Relaxed structures: Ag3Sb

In Ag3Sb, every Ag atom was replaced by Li or Au. Each began in the structure of Ag3Sb, and the atoms and the lattice relaxed within its symmetry.

Ag3Sb (Pmm2), relaxed in AM05 (VASP):
{"group": "Pmm2", "cell": {"a": 3.146, "b": 4.688, "c": 5.099}, "sites": [["Ag", "1b", 0, 0.5, 0.3489], ["Ag", "1c", 0.5, 0, 0.4989], ["Ag", "1d", 0.5, 0.5, 0.8285], ["Sb", "1a", 0, 0, 0.0037]]}

Li3Sb (P4/mmm), relaxed in AM05 (VASP):
{"group": "P4/mmm", "cell": {"a": 4.152, "c": 4.186}, "sites": [["Li", "1c", 0.5, 0.5, 0], ["Li", "2e", 0, 0.5, 0.5], ["Sb", "1a", 0, 0, 0]]}

Au3Sb (Pmm2), unstable to distortion according to a learned potential, relaxed in AM05 (VASP):
{"group": "Pmm2", "cell": {"a": 3.428, "b": 4.502, "c": 4.928}, "sites": [["Au", "1b", 0, 0.5, 0.3579], ["Au", "1c", 0.5, 0, 0.4843], ["Au", "1d", 0.5, 0.5, 0.8458], ["Sb", "1a", 0, 0, 0.992]]}

Au3Sb (Pmm2), unstable to distortion according to a learned potential, relaxed in r2SCAN (VASP) (doubtful: it relaxed to a cell whose proportions differ from the given one's by over 8%):
{"group": "Pmm2", "cell": {"a": 3.528, "b": 4.299, "c": 5.299}, "sites": [["Au", "1b", 0, 0.5, 0.3659], ["Au", "1c", 0.5, 0, 0.4765], ["Au", "1d", 0.5, 0.5, 0.8307], ["Sb", "1a", 0, 0, 0.0069]]}
